Relaxed structures from a DFT study of Ba on Zr's site in ZrO2 (Pca21)

They can include metastable forms and reference structures, such as a clean host or a free molecule. Learned potentials proposed many of the starting structures, and made any amorphous part.

A periodic cell (BaO128Zr63, charge -2), relaxed in r2SCAN:
192
Lattice="0 10.1442 10.1948 0 10.1442 -10.1948 -10.5722 10.1442 0" pbc="T T T"
O -3.886 15.052 -8.899
O -6.505 15.399 -8.924
O -1.417 10.143 -8.757
O -9.056 19.987 -8.769
O -1.879 12.98 -8.424
O -7.171 18.053 -8.362
Zr -2.815 11.299 -7.654
Zr -5.443 14.038 -7.661
Zr -8.083 16.395 -7.659
Zr -0.158 8.938 -7.615
O -4.068 15.028 -6.362
O -6.702 15.402 -6.373
O -1.414 10.359 -6.303
O -9.351 20.066 -6.29
O -0.719 7.953 -5.801
O -3.339 12.333 -5.81
O -5.978 13.022 -5.85
O -8.626 17.399 -5.814
O -3.354 17.409 -5.821
O -5.995 18.097 -5.803
O -0.706 13.088 -5.702
O -8.534 22.396 -5.594
Zr -2.478 8.973 -5.086
Zr -5.118 11.335 -5.103
Zr -7.747 14.027 -5.111
Zr -2.492 14.031 -5.075
Zr -10.397 16.399 -5.124
Zr -5.125 16.406 -5.099
Zr -7.776 19.103 -5.077
Zr -10.397 21.49 -5.093
O -1.242 5.288 -3.863
O -9.126 15.056 -3.851
O -3.857 9.97 -3.82
O -6.493 10.318 -3.832
O -1.207 10.35 -3.793
O -3.866 15.039 -3.815
O -6.501 15.417 -3.822
O -1.218 15.404 -3.811
O -9.152 20.094 -3.779
O -3.865 20.09 -3.819
O -6.507 20.49 -3.808
O -9.146 25.181 -3.796
O -4.563 12.338 -3.276
O -7.16 13.011 -3.347
O -9.877 17.414 -3.28
O -4.582 17.412 -3.267
O -1.916 18.057 -3.327
O -1.941 7.997 -3.248
O -1.959 13.055 -3.22
O -7.234 18.117 -3.25
O -9.889 22.468 -3.204
O -7.225 23.213 -3.206
Zr -0.175 3.94 -2.619
Zr -2.83 6.297 -2.583
Zr -8.073 11.316 -2.579
Zr -5.436 14.035 -2.558
Zr -8.098 16.406 -2.558
Zr -2.8 16.397 -2.561
Zr -8.098 21.486 -2.552
Zr -5.443 8.981 -2.547
Zr -0.152 8.975 -2.536
Zr -2.793 11.33 -2.544
Zr -0.162 14.042 -2.539
Zr -5.459 19.109 -2.543
O -1.614 20.267 -1.384
O -1.446 5.511 -1.298
O -4.051 9.968 -1.275
O -6.644 10.384 -1.27
O -1.416 10.357 -1.263
O -4.048 15.028 -1.278
O -9.349 15.093 -1.309
O -6.692 15.431 -1.286
O -1.423 15.412 -1.269
O -9.353 20.12 -1.262
O -4.151 20.124 -1.264
O -6.74 20.483 -1.265
O -9.355 25.165 -1.26
O -0.82 3.267 -0.874
O -8.432 12.469 -0.91
O -3.389 7.31 -0.731
O -6.006 7.967 -0.742
O -0.676 8.031 -0.663
O -3.32 12.318 -0.703
O -0.696 13.042 -0.702
O -5.888 13.1 -0.689
O -8.646 17.425 -0.726
O -3.368 17.388 -0.746
O -5.999 18.102 -0.706
O -0.684 18.084 -0.704
O -8.625 22.476 -0.697
O -3.322 22.474 -0.72
O -5.974 23.194 -0.711
O -8.602 27.487 -0.648
Zr -2.501 3.968 -0.039
Zr -5.136 6.283 0.003
Zr -7.77 8.985 -0.005
Zr -2.477 8.976 -0.006
Zr -5.119 11.343 -0.001
Ba -10.518 11.449 0.031
Zr -2.477 14.032 -0.008
Zr -7.741 14.066 -0.022
Zr -10.434 16.404 -0.021
Zr -5.123 16.392 -0.011
Zr -7.779 19.111 -0.007
Zr -2.531 19.059 0.031
Zr -10.411 21.477 -0.003
Zr -5.139 21.481 0.001
Zr -7.764 24.183 -0.008
Zr -10.41 26.541 0.019
O -1.261 5.287 1.275
O -3.856 9.96 1.279
O -6.481 10.32 1.283
O -1.218 10.346 1.282
O -9.183 14.993 1.273
O -3.877 15.011 1.27
O -6.511 15.428 1.288
O -1.212 15.354 1.269
O -9.159 20.092 1.272
O -3.941 20.077 1.274
O -6.531 20.485 1.279
O -9.137 25.146 1.285
O -4.567 7.273 1.821
O -1.945 7.971 1.836
O -7.22 13.008 1.805
O -1.942 13.019 1.834
O -9.872 17.387 1.841
O -4.582 17.402 1.818
O -1.903 17.957 1.8
O -7.241 18.098 1.836
O -9.865 22.465 1.831
O -4.563 22.482 1.827
O -7.213 23.168 1.82
O -4.58 12.325 1.855
O -9.87 27.503 1.873
O -9.811 12.339 2.331
Zr -2.812 6.266 2.547
Zr -5.447 8.958 2.547
Zr -0.163 8.959 2.53
Zr -2.805 11.322 2.546
Zr -5.471 14.02 2.54
Zr -0.156 14.023 2.541
Zr -8.11 16.386 2.545
Zr -2.814 16.362 2.549
Zr -5.47 19.099 2.535
Zr -8.094 21.469 2.535
Zr -0.194 3.909 2.607
Zr -8.077 11.308 2.619
O -1.436 5.269 3.841
O -4.062 9.949 3.83
O -1.421 10.326 3.82
O -4.086 15.011 3.828
O -6.718 15.4 3.828
O -1.42 15.395 3.81
O -9.354 20.1 3.799
O -4.069 20.093 3.827
O -6.711 20.478 3.825
O -9.352 25.164 3.82
O -6.69 10.308 3.851
O -9.346 15.027 3.857
O -0.699 7.95 4.361
O -3.351 12.318 4.381
O -5.991 13.024 4.377
O -0.709 13.03 4.366
O -8.64 17.403 4.378
O -3.347 17.4 4.387
O -5.998 18.095 4.365
O -8.632 22.482 4.356
Zr -2.468 8.958 5.093
Zr -5.123 11.32 5.091
Zr -7.764 14.038 5.132
Zr -2.491 14.027 5.079
Zr -10.41 16.408 5.118
Zr -5.132 16.399 5.081
Zr -7.773 19.104 5.086
Zr -10.41 21.469 5.081
O -9.16 20.12 6.311
O -1.212 10.337 6.357
O -3.875 15.029 6.369
O -6.504 15.416 6.379
O -4.604 12.334 6.92
O -1.949 13.019 6.869
O -9.863 17.4 6.939
O -4.602 17.428 6.902
O -7.231 18.107 6.923
O -9.864 22.496 6.906
Zr -2.83 11.324 7.631
Zr -5.446 14.045 7.645
Zr -0.159 8.964 7.659
Zr -8.091 16.419 7.673
O -9.172 19.926 8.809
O -4.068 15.06 8.922
O -6.699 15.413 8.924

A periodic cell (BaO128Zr63), relaxed in r2SCAN:
192
Lattice="0 10.1442 10.1948 0 10.1442 -10.1948 -10.5722 10.1442 0" pbc="T T T"
O -3.869 15.014 -8.899
O -6.506 15.383 -8.925
O -9.473 19.404 -8.907
O -1.813 12.933 -8.429
O -7.201 18.038 -8.37
Zr -8.073 16.33 -7.696
Zr -5.459 14.061 -7.648
Zr -2.865 11.477 -7.471
Zr -10.524 18.705 -7.21
O -1.352 10.24 -6.596
O -4.056 15.01 -6.352
O -6.726 15.391 -6.357
O -9.259 20.148 -6.371
O -8.86 17.554 -5.995
O -5.995 13.019 -5.841
O -3.373 17.413 -5.847
O -6.062 18.024 -5.823
O -3.381 12.332 -5.687
O -0.782 13.047 -5.723
O -0.793 7.887 -5.502
O -8.543 22.424 -5.401
Zr -10.407 21.492 -5.156
Zr -2.548 8.993 -5.101
Zr -7.758 13.987 -5.084
Zr -5.132 16.384 -5.085
Zr -7.75 19.099 -5.109
Zr -5.205 11.329 -5.049
Zr -2.485 14.079 -5.045
Zr -10.384 16.27 -5.02
O -1.26 10.369 -3.933
O -1.231 5.235 -3.804
O -3.896 9.951 -3.829
O -6.53 10.288 -3.816
O -9.107 15.045 -3.812
O -3.878 15.021 -3.803
O -6.503 15.39 -3.81
O -1.208 15.38 -3.814
O -9.193 20.058 -3.843
O -3.862 20.085 -3.805
O -6.524 20.48 -3.827
O -9.134 25.189 -3.763
O -7.184 12.967 -3.33
O -4.579 17.406 -3.295
O -1.912 18.028 -3.334
O -7.245 18.092 -3.31
O -2.005 8.039 -3.187
O -4.6 12.294 -3.23
O -1.98 13.06 -3.203
O -9.871 17.378 -3.238
O -9.936 22.414 -3.192
O -7.201 23.208 -3.176
Zr -2.809 6.294 -2.553
Zr -0.165 8.975 -2.6
Zr -2.803 11.324 -2.567
Zr -2.794 16.366 -2.585
Zr -5.462 19.105 -2.555
Zr -8.108 21.451 -2.591
Zr -0.16 3.857 -2.543
Zr -5.452 8.968 -2.55
Zr -8.144 11.296 -2.503
Zr -5.467 13.998 -2.545
Zr -0.163 13.997 -2.523
Zr -8.085 16.415 -2.517
O -1.436 5.418 -1.266
O -4.034 9.928 -1.279
O -6.653 10.37 -1.276
O -1.387 10.354 -1.32
O -4.075 14.992 -1.269
O -9.374 15.088 -1.277
O -6.712 15.388 -1.275
O -1.435 15.372 -1.274
O -9.335 20.073 -1.298
O -1.623 20.235 -1.291
O -6.729 20.477 -1.276
O -9.342 25.124 -1.263
O -4.155 20.064 -1.229
O -0.835 3.08 -0.869
O -8.649 12.466 -0.885
O -6.013 7.908 -0.79
O -3.397 17.343 -0.818
O -6.016 18.047 -0.785
O -3.338 22.506 -0.771
O -3.372 7.277 -0.708
O -0.66 8.004 -0.707
O -3.3 12.301 -0.729
O -5.97 13.035 -0.725
O -0.681 13.035 -0.672
O -8.617 17.405 -0.688
O -0.736 18.007 -0.707
O -8.61 22.44 -0.728
O -5.935 23.16 -0.694
O -8.619 27.464 -0.644
Zr -7.784 14.019 -0.05
Zr -2.471 3.968 -0.05
Zr -5.119 6.253 -0.009
Zr -7.695 8.954 0.006
Zr -2.44 8.968 -0.036
Zr -5.082 11.32 -0.019
Zr -2.484 14.009 -0.004
Zr -10.418 16.42 -0.007
Zr -5.147 16.359 -0.042
Zr -2.558 18.899 0.008
Zr -7.733 19.104 -0.013
Zr -10.379 21.454 -0.028
Zr -5.05 21.482 0.028
Zr -7.745 24.129 -0.03
Zr -10.403 26.476 -0.01
Ba -0.094 1.182 0.344
O -6.224 10.191 1.239
O -3.47 20.307 1.248
O -1.242 5.258 1.279
O -3.726 9.956 1.293
O -1.159 10.321 1.261
O -8.568 10.384 1.289
O -9.156 14.987 1.304
O -3.857 15.077 1.276
O -6.477 15.445 1.301
O -1.244 15.378 1.272
O -9.081 20.093 1.265
O -6.36 20.4 1.286
O -9.122 25.052 1.27
O -4.405 17.575 1.642
O -7.169 13.043 1.716
O -4.562 7.23 1.807
O -1.907 7.935 1.812
O -4.53 12.363 1.788
O -1.919 13.027 1.827
O -7.176 18.061 1.836
O -9.856 22.443 1.833
O -7.181 23.124 1.798
O -9.839 17.384 1.851
O -1.776 18.164 1.878
O -4.559 22.511 1.876
O -9.939 27.253 1.909
Zr -2.798 6.262 2.536
Zr -0.144 8.949 2.53
Zr -2.768 11.325 2.537
O -9.742 12.399 2.504
Zr -5.42 14.04 2.505
Zr -0.143 14.011 2.532
Zr -2.768 16.412 2.528
Zr -8.081 21.469 2.548
Zr -0.162 3.961 2.643
Zr -5.384 8.915 2.555
Zr -8.083 16.381 2.555
Zr -5.443 19.048 2.603
Zr -7.888 11.62 2.917
O -1.415 5.282 3.849
O -4.037 9.941 3.841
O -1.419 10.327 3.832
O -4.057 15.047 3.807
O -1.403 15.43 3.831
O -9.359 20.08 3.808
O -4.102 20.141 3.835
O -6.731 20.458 3.84
O -6.628 10.253 3.854
O -9.325 15.017 3.905
O -6.68 15.379 3.851
O -9.322 25.137 3.85
O -6.149 12.869 4.178
O -3.408 12.363 4.335
O -0.718 13.023 4.345
O -3.383 17.449 4.305
O -6.005 18.065 4.347
O -8.641 22.461 4.337
O -0.699 7.949 4.359
O -8.63 17.391 4.385
Zr -2.458 8.938 5.106
Zr -5.09 11.295 5.084
Zr -2.473 14.012 5.087
Zr -10.397 16.438 5.149
Zr -5.11 16.384 5.104
Zr -7.798 19.105 5.107
Zr -10.416 21.454 5.084
Zr -7.739 14.114 5.212
O -9.174 20.108 6.337
O -1.21 10.317 6.399
O -3.846 15.033 6.364
O -6.464 15.384 6.395
O -1.941 12.972 6.846
O -9.854 22.501 6.844
O -4.586 12.326 6.873
O -4.58 17.419 6.884
O -7.221 18.073 6.906
O -9.858 17.403 6.961
Zr -0.157 8.963 7.71
Zr -2.804 11.301 7.66
Zr -5.407 14.004 7.675
Zr -8.078 16.425 7.719
O -4.046 15.052 8.921
O -6.683 15.374 8.93
O -9.22 19.942 8.855

A periodic cell (BaO128Zr63, charge +2), relaxed in r2SCAN:
192
Lattice="0 10.1442 10.1948 0 10.1442 -10.1948 -10.5722 10.1442 0" pbc="T T T"
O -1.401 10.237 -8.852
O -6.545 15.426 -8.923
O -4 15.157 -8.797
O -1.81 12.932 -8.355
O -7.214 18.122 -8.372
Zr -0.271 8.922 -7.701
Zr -8.114 16.402 -7.684
Zr -2.828 11.245 -7.638
Zr -5.502 14.081 -7.62
O -9.298 20.079 -6.633
O -1.418 10.336 -6.35
O -6.71 15.425 -6.385
O -4.069 15.035 -6.331
O -0.729 7.97 -5.87
O -3.36 12.341 -5.859
O -5.995 13.014 -5.869
O -8.639 17.411 -5.844
O -3.347 17.421 -5.811
O -5.982 18.106 -5.83
O -0.686 13.062 -5.726
O -8.539 22.407 -5.651
Zr -10.402 16.44 -5.168
Zr -7.754 19.107 -5.157
Zr -10.398 21.453 -5.169
Zr -2.49 8.961 -5.093
Zr -5.119 11.337 -5.094
Zr -7.74 14.046 -5.139
Zr -2.488 14.028 -5.078
Zr -5.115 16.418 -5.086
O -1.251 5.306 -3.874
O -9.13 15.059 -3.886
O -9.17 20.071 -3.92
O -3.879 20.067 -3.854
O -3.856 9.964 -3.829
O -6.492 10.346 -3.825
O -1.208 10.335 -3.835
O -3.851 15.036 -3.804
O -6.502 15.405 -3.836
O -1.207 15.393 -3.807
O -6.518 20.483 -3.831
O -9.138 25.161 -3.806
O -1.941 7.959 -3.283
O -4.564 12.34 -3.287
O -7.177 13.037 -3.338
O -9.877 17.391 -3.299
O -4.578 17.395 -3.26
O -7.24 18.101 -3.303
O -1.907 18.06 -3.328
O -9.882 22.436 -3.267
O -1.952 13.038 -3.242
O -7.203 23.19 -3.229
Zr -0.095 3.996 -2.784
Zr -2.876 6.296 -2.576
Zr -5.418 9.001 -2.591
Zr -0.158 8.955 -2.574
Zr -0.15 14.009 -2.56
Zr -5.405 14.056 -2.561
Zr -8.088 16.421 -2.565
Zr -5.472 19.092 -2.577
Zr -8.108 21.465 -2.607
Zr -2.78 11.329 -2.545
Zr -8.005 11.421 -2.511
Zr -2.788 16.383 -2.545
O -1.589 20.291 -1.399
O -1.292 5.388 -1.27
O -4.048 9.955 -1.281
O -6.655 10.323 -1.286
O -1.407 10.308 -1.281
O -9.356 15.006 -1.305
O -4.04 15.024 -1.268
O -6.681 15.439 -1.301
O -1.41 15.382 -1.273
O -9.345 20.081 -1.301
O -4.141 20.085 -1.298
O -6.737 20.481 -1.287
O -9.337 25.14 -1.275
O -1.26 3.955 -0.974
O -5.912 7.935 -0.784
O -8.449 12.418 -0.799
O -3.234 22.366 -0.758
O -3.337 7.25 -0.744
O -0.711 7.912 -0.742
O -3.324 12.311 -0.711
O -0.695 13.011 -0.716
O -5.918 13.071 -0.735
O -8.636 17.392 -0.716
O -3.369 17.393 -0.741
O -0.737 18.044 -0.727
O -6.016 18.108 -0.723
O -8.612 22.456 -0.732
O -5.933 23.179 -0.715
O -8.585 27.475 -0.686
Ba -0.209 1.72 -0.125
Zr -5.161 21.417 -0.05
Zr -5.125 6.266 0.001
Zr -7.589 8.852 -0.034
Zr -2.473 8.963 -0.013
Zr -5.111 11.35 -0.006
Zr -2.465 14.026 -0.009
Zr -7.715 14.095 -0.034
Zr -5.117 16.414 -0.016
Zr -7.772 19.113 -0.012
Zr -2.545 19.094 -0.005
Zr -10.393 21.466 -0.017
Zr -7.761 24.161 -0.022
Zr -10.404 26.517 -0.015
Zr -10.37 16.415 0.072
Zr -2.915 3.712 0.367
O -9.38 9.829 0.533
O -1.323 5.25 1.299
O -3.865 9.976 1.256
O -1.212 10.34 1.261
O -6.556 10.351 1.279
O -9.164 15.006 1.285
O -3.863 15.02 1.273
O -1.209 15.385 1.267
O -6.501 15.455 1.277
O -9.149 20.087 1.298
O -3.964 20.112 1.275
O -6.52 20.505 1.281
O -9.146 25.143 1.268
O -4.375 22.703 1.603
O -4.559 7.338 1.796
O -1.919 7.994 1.835
O -4.58 12.335 1.833
O -1.929 13.033 1.844
O -7.18 13.099 1.796
O -4.593 17.402 1.832
O -1.968 18.019 1.796
O -7.243 18.114 1.836
O -9.848 22.464 1.83
O -7.181 23.153 1.824
O -9.869 27.546 1.824
O -9.865 17.393 1.873
O -9.771 12.346 2.186
Zr -5.428 9 2.547
Zr -2.796 11.329 2.525
Zr -0.15 14.026 2.53
Zr -5.424 14.061 2.528
Zr -2.812 16.362 2.544
Zr -0.157 3.941 2.632
Zr -2.785 6.328 2.588
Zr -0.15 8.993 2.559
Zr -7.995 11.49 2.648
Zr -8.077 16.405 2.573
Zr -5.489 19.085 2.552
Zr -8.093 21.474 2.568
O -4.038 9.962 3.809
O -6.662 10.342 3.839
O -1.397 10.356 3.812
O -4.062 15.019 3.84
O -6.688 15.412 3.832
O -1.417 15.393 3.807
O -4.073 20.102 3.82
O -6.719 20.471 3.84
O -9.342 25.185 3.798
O -1.42 5.268 3.856
O -9.322 15.033 3.861
O -9.352 20.103 3.905
O -6.001 13.015 4.335
O -0.703 7.95 4.355
O -3.339 12.322 4.374
O -0.67 13.049 4.408
O -8.622 17.409 4.411
O -3.353 17.403 4.378
O -6.009 18.11 4.404
O -8.634 22.482 4.402
Zr -2.456 8.974 5.066
Zr -5.121 11.326 5.076
Zr -2.484 14.019 5.08
Zr -7.738 14.054 5.135
Zr -10.404 16.413 5.13
Zr -5.125 16.403 5.077
Zr -10.412 21.484 5.135
Zr -7.782 19.113 5.157
O -1.216 10.31 6.345
O -3.865 15.017 6.396
O -6.491 15.406 6.376
O -9.145 20.102 6.575
O -4.576 12.33 6.908
O -1.862 12.982 6.863
O -4.567 17.408 6.904
O -9.853 17.387 6.954
O -7.204 18.106 6.963
O -9.855 22.499 6.996
Zr -2.832 11.293 7.555
Zr -0.24 8.903 7.679
Zr -5.431 14.034 7.651
Zr -8.081 16.386 7.654
O -6.682 15.391 8.922
O -4.04 15.012 8.988
O -9.321 19.958 9.213

A periodic cell (BaO128Zr63, charge +4), relaxed in r2SCAN:
192
Lattice="0 10.1442 10.1948 0 10.1442 -10.1948 -10.5722 10.1442 0" pbc="T T T"
O -1.35 10.28 -8.878
O -6.54 15.453 -8.925
O -9.179 20.073 -8.855
O -4.003 15.178 -8.818
O -1.693 12.936 -8.43
O -7.225 18.145 -8.346
Zr -0.173 8.987 -7.7
Zr -8.099 16.428 -7.672
Zr -2.773 11.27 -7.649
Zr -5.498 14.104 -7.625
O -6.704 15.425 -6.377
O -1.399 10.358 -6.348
O -4.066 15.045 -6.334
O -9.353 20.087 -6.337
O -0.726 7.966 -5.854
O -3.355 12.362 -5.879
O -5.996 13.026 -5.852
O -0.695 13.061 -5.872
O -8.628 17.402 -5.794
O -3.358 17.423 -5.796
O -5.989 18.105 -5.803
O -8.63 22.374 -5.552
Zr -10.417 16.442 -5.164
Zr -2.467 8.972 -5.092
Zr -5.088 11.345 -5.128
Zr -7.744 14.037 -5.126
Zr -2.493 14.038 -5.082
Zr -5.126 16.412 -5.083
Zr -7.776 19.081 -5.05
Zr -10.434 21.502 -5.04
O -1.261 5.309 -3.87
O -6.491 10.325 -3.869
O -9.156 15.04 -3.88
O -3.862 20.062 -3.852
O -3.869 9.97 -3.83
O -1.232 10.317 -3.795
O -3.87 15.019 -3.794
O -6.515 15.382 -3.831
O -1.219 15.384 -3.813
O -9.165 20.073 -3.787
O -6.491 20.456 -3.793
O -9.149 25.18 -3.801
O -1.947 7.95 -3.264
O -4.598 12.344 -3.288
O -1.937 13.007 -3.304
O -9.878 17.383 -3.265
O -1.887 18.057 -3.343
O -7.198 23.185 -3.285
O -7.236 13.037 -3.245
O -4.588 17.389 -3.244
O -7.227 18.089 -3.248
O -9.91 22.454 -3.176
Zr -0.114 3.957 -2.797
Zr -8.003 11.206 -2.72
Zr -2.871 6.288 -2.562
Zr -5.442 14.047 -2.561
Zr -8.108 16.418 -2.606
Zr -2.79 16.405 -2.571
Zr -8.099 21.493 -2.573
Zr -5.441 8.977 -2.546
Zr -0.172 8.96 -2.545
Zr -2.811 11.329 -2.548
Zr -0.164 14.044 -2.524
Zr -5.453 19.085 -2.528
O -1.557 20.345 -1.41
O -1.232 5.315 -1.277
O -4.066 9.969 -1.273
O -1.433 10.333 -1.265
O -6.681 10.42 -1.292
O -9.279 14.873 -1.299
O -1.427 15.42 -1.271
O -6.618 15.552 -1.322
O -9.359 20.074 -1.255
O -4.12 20.119 -1.301
O -6.741 20.491 -1.273
O -9.346 25.191 -1.268
O -4.073 15.01 -1.246
O -1.163 3.889 -0.909
O -3.438 12.387 -0.763
O -3.351 17.424 -0.759
O -3.261 22.41 -0.802
O -3.36 7.277 -0.747
O -0.733 7.927 -0.715
O -6.012 8.024 -0.726
O -0.739 13.032 -0.712
O -8.626 17.339 -0.709
O -0.684 18.127 -0.712
O -5.99 18.156 -0.673
O -8.623 22.486 -0.721
O -5.949 23.184 -0.749
O -8.617 27.572 -0.7
O -6.267 13.026 -0.647
Ba -0.004 1.599 -0.131
Zr -7.709 14.356 -0.054
Zr -5.153 21.448 -0.053
Zr -5.164 6.322 -0.026
Zr -7.818 9.035 -0.01
Zr -2.506 8.991 -0.005
Zr -5.132 11.35 -0.016
Zr -2.466 14.049 -0.009
Zr -5.051 16.474 -0.026
Zr -7.78 19.123 -0.013
Zr -2.492 19.133 -0.017
Zr -10.394 21.487 -0.02
Zr -7.76 24.194 -0.018
Zr -10.401 26.56 0.001
Zr -10.376 16.472 0.077
Zr -2.908 3.725 0.343
O -8.363 12.593 1.048
O -1.349 5.331 1.296
O -3.892 10.032 1.255
O -6.526 10.396 1.308
O -1.23 10.38 1.256
O -9.156 15.107 1.313
O -3.802 15.114 1.277
O -6.502 15.346 1.277
O -1.193 15.406 1.269
O -9.147 20.116 1.267
O -3.926 20.148 1.263
O -6.512 20.508 1.264
O -9.135 25.166 1.268
O -4.319 22.739 1.588
O -4.567 7.358 1.781
O -1.959 8.039 1.843
O -4.605 12.432 1.766
O -1.947 13.057 1.849
O -4.579 17.412 1.834
O -7.231 18.111 1.834
O -1.925 18.081 1.785
O -9.848 22.488 1.836
O -7.158 23.165 1.811
O -9.878 17.438 1.857
O -9.874 27.534 1.853
O -9.465 12.637 2.035
Zr -5.463 8.973 2.538
Zr -0.164 9.03 2.518
Zr -2.813 11.357 2.524
Zr -0.14 14.055 2.531
Zr -5.235 14.183 2.528
Zr -5.446 19.122 2.522
Zr -8.089 21.488 2.537
Zr -0.243 4.118 2.62
Zr -2.836 6.369 2.575
Zr -8.071 16.456 2.627
Zr -2.738 16.457 2.569
Zr -8.081 11.143 2.681
O -6.925 13.002 3.068
O -4.023 9.941 3.805
O -1.397 10.394 3.804
O -1.404 15.404 3.811
O -6.644 15.458 3.839
O -9.341 20.118 3.791
O -4.038 20.117 3.797
O -6.682 20.499 3.801
O -9.334 25.181 3.806
O -1.436 5.322 3.856
O -6.658 10.316 3.894
O -9.356 15.079 3.873
O -4.021 15.06 3.867
O -0.687 7.983 4.336
O -3.416 12.366 4.336
O -6.042 12.993 4.254
O -0.669 13.072 4.434
O -8.63 17.412 4.404
O -3.349 17.422 4.398
O -5.98 18.124 4.356
O -8.625 22.464 4.43
Zr -7.741 19.11 5.043
Zr -2.418 8.954 5.071
Zr -5.063 11.187 5.123
Zr -2.472 14.034 5.086
Zr -7.831 14.064 5.107
Zr -5.137 16.434 5.104
Zr -10.419 21.462 5.068
Zr -10.428 16.462 5.171
O -1.196 10.327 6.338
O -9.145 20.101 6.28
O -3.869 15.029 6.395
O -6.51 15.399 6.365
O -4.569 12.352 6.834
O -1.862 12.996 6.862
O -4.588 17.401 6.948
O -7.208 18.124 6.906
O -9.853 17.415 6.956
O -9.832 22.444 7.126
Zr -2.817 11.313 7.563
Zr -5.44 14.046 7.636
Zr -0.14 8.988 7.681
Zr -8.077 16.429 7.659
O -9.188 20.139 8.814
O -6.689 15.425 8.915
O -4.046 15.031 8.98
